Relaxed structures: Li7Al

In Li7Al, every Al atom was replaced by Ga, In or Sn. Each began in the structure of Li7Al, and the atoms and the lattice relaxed within its symmetry.

Li7Al (P-1), relaxed in LDA (GPAW):
{"group": "P-1", "cell": {"a": 4.979, "b": 5.042, "c": 5.776, "alpha": 90.64, "beta": 105.63, "gamma": 99.03}, "sites": [["Al", "1b", 0, 0, 0.5], ["Li", "1a", 0, 0, 0], ["Li", "2i", 0.007, 0.5076, 0.7372], ["Li", "2i", 0.4865, 0.2447, 0.8609], ["Li", "2i", 0.5, 0.237, 0.3827]]}

Li7Al (P-1), relaxed in HISS (our DFT code):
{"group": "P-1", "cell": {"a": 5.112, "b": 5.169, "c": 5.926, "alpha": 90.67, "beta": 104.12, "gamma": 99.86}, "sites": [["Al", "1b", 0, 0, 0.5], ["Li", "1a", 0, 0, 0], ["Li", "2i", 0.0065, 0.5086, 0.7331], ["Li", "2i", 0.4819, 0.243, 0.8544], ["Li", "2i", 0.4968, 0.7669, 0.6179]]}

Li7Al (P-1), relaxed in HSE06 (our DFT code):
{"group": "P-1", "cell": {"a": 5.082, "b": 5.134, "c": 5.896, "alpha": 90.75, "beta": 104.19, "gamma": 99.91}, "sites": [["Al", "1b", 0, 0, 0.5], ["Li", "1a", 0, 0, 0], ["Li", "2i", 0.0067, 0.5085, 0.7341], ["Li", "2i", 0.483, 0.2436, 0.8556], ["Li", "2i", 0.4971, 0.7658, 0.6181]]}

Li7Ga (P-1), relaxed in PBEsol (our DFT code):
{"group": "P-1", "cell": {"a": 5.015, "b": 5.025, "c": 5.865, "alpha": 90.01, "beta": 106.66, "gamma": 100.28}, "sites": [["Ga", "1b", 0, 0, 0.5], ["Li", "1a", 0, 0, 0], ["Li", "2i", 0.0042, 0.511, 0.7333], ["Li", "2i", 0.4757, 0.2453, 0.8571], ["Li", "2i", 0.4995, 0.2311, 0.385]]}

Li7Ga (P-1), relaxed in HSE06 (our DFT code):
{"group": "P-1", "cell": {"a": 5.047, "b": 5.072, "c": 5.877, "alpha": 90.16, "beta": 105.61, "gamma": 100.49}, "sites": [["Ga", "1b", 0, 0, 0.5], ["Li", "1a", 0, 0, 0], ["Li", "2i", 0.0045, 0.5112, 0.7313], ["Li", "2i", 0.4746, 0.2453, 0.8538], ["Li", "2i", 0.4989, 0.7708, 0.6163]]}

Li7In (P-1), relaxed in PBEsol (our DFT code):
{"group": "P-1", "cell": {"a": 5.125, "b": 5.184, "c": 5.935, "alpha": 90.43, "beta": 105.65, "gamma": 99.24}, "sites": [["In", "1b", 0, 0, 0.5], ["Li", "1a", 0, 0, 0], ["Li", "2i", 0.0071, 0.5067, 0.7392], ["Li", "2i", 0.4885, 0.2461, 0.8625], ["Li", "2i", 0.4994, 0.7613, 0.6185]]}

Li7In (P-1), relaxed in LDA (GPAW):
{"group": "P-1", "cell": {"a": 5.04, "b": 5.095, "c": 5.822, "alpha": 90.36, "beta": 105.9, "gamma": 99.15}, "sites": [["In", "1b", 0, 0, 0.5], ["Li", "1a", 0, 0, 0], ["Li", "2i", 0.0075, 0.5072, 0.7389], ["Li", "2i", 0.4877, 0.246, 0.8624], ["Li", "2i", 0.4994, 0.7619, 0.6178]]}

Li7In (P-1), relaxed in HISS (our DFT code):
{"group": "P-1", "cell": {"a": 5.194, "b": 5.253, "c": 5.993, "alpha": 90.55, "beta": 104.1, "gamma": 99.84}, "sites": [["In", "1b", 0, 0, 0.5], ["Li", "1a", 0, 0, 0], ["Li", "2i", 0.0072, 0.5077, 0.7362], ["Li", "2i", 0.4851, 0.2446, 0.8569], ["Li", "2i", 0.496, 0.7645, 0.6193]]}

Li7In (P-1), relaxed in HSE06 (our DFT code):
{"group": "P-1", "cell": {"a": 5.17, "b": 5.222, "c": 5.964, "alpha": 90.55, "beta": 104.32, "gamma": 99.86}, "sites": [["In", "1b", 0, 0, 0.5], ["Li", "1a", 0, 0, 0], ["Li", "2i", 0.0077, 0.5075, 0.7375], ["Li", "2i", 0.4867, 0.2452, 0.8585], ["Li", "2i", 0.4962, 0.763, 0.6195]]}

Li7Sn (P-1), relaxed in r2SCAN (our DFT code):
{"group": "P-1", "cell": {"a": 5.03, "b": 5.121, "c": 6.129, "alpha": 93.65, "beta": 101.66, "gamma": 99.46}, "sites": [["Li", "1a", 0, 0, 0], ["Li", "2i", 0.0038, 0.5135, 0.7376], ["Li", "2i", 0.4716, 0.2498, 0.854], ["Li", "2i", 0.4983, 0.7712, 0.6216], ["Sn", "1b", 0, 0, 0.5]]}

Li7Sn (P-1), relaxed in PBEsol (our DFT code):
{"group": "P-1", "cell": {"a": 4.988, "b": 5.077, "c": 6.047, "alpha": 93.49, "beta": 101.86, "gamma": 99.37}, "sites": [["Li", "1a", 0, 0, 0], ["Li", "2i", 0.0041, 0.513, 0.7392], ["Li", "2i", 0.4755, 0.2498, 0.8561], ["Li", "2i", 0.4979, 0.7682, 0.6217], ["Sn", "1b", 0, 0, 0.5]]}

Li7Sn (P-1), relaxed in HSE06 (our DFT code):
{"group": "P-1", "cell": {"a": 4.991, "b": 5.081, "c": 6.153, "alpha": 93.83, "beta": 101.31, "gamma": 99.69}, "sites": [["Li", "1a", 0, 0, 0], ["Li", "2i", 0.0049, 0.5141, 0.7388], ["Li", "2i", 0.4712, 0.2499, 0.8534], ["Li", "2i", 0.4975, 0.772, 0.6229], ["Sn", "1b", 0, 0, 0.5]]}

Li7Sn (P-1), held on the lattice of Li7Al, relaxed in r2SCAN (our DFT code):
{"group": "P-1", "cell": {"a": 5.106, "b": 5.172, "c": 5.926, "alpha": 90.56, "beta": 105.56, "gamma": 99.12}, "sites": [["Li", "1a", 0, 0, 0], ["Li", "2i", 0.0054, 0.5112, 0.7418], ["Li", "2i", 0.473, 0.2509, 0.8595], ["Li", "2i", 0.4995, 0.7675, 0.62], ["Sn", "1b", 0, 0, 0.5]]}

Li7Sn (P-1), held on the lattice of Li7Al, relaxed in PBEsol (our DFT code):
{"group": "P-1", "cell": {"a": 5.052, "b": 5.116, "c": 5.868, "alpha": 90.65, "beta": 105.51, "gamma": 99.08}, "sites": [["Li", "1a", 0, 0, 0], ["Li", "2i", 0.0055, 0.5101, 0.7427], ["Li", "2i", 0.4772, 0.2508, 0.8614], ["Li", "2i", 0.4994, 0.7652, 0.6201], ["Sn", "1b", 0, 0, 0.5]]}

Li7Sn (P-1), held on the lattice of Li7Al, relaxed in HSE06 (our DFT code):
{"group": "P-1", "cell": {"a": 5.087, "b": 5.131, "c": 5.9, "alpha": 90.67, "beta": 104.37, "gamma": 100.08}, "sites": [["Li", "1a", 0, 0, 0], ["Li", "2i", 0.0055, 0.5116, 0.7436], ["Li", "2i", 0.4708, 0.2522, 0.8574], ["Li", "2i", 0.4979, 0.7686, 0.6231], ["Sn", "1b", 0, 0, 0.5]]}
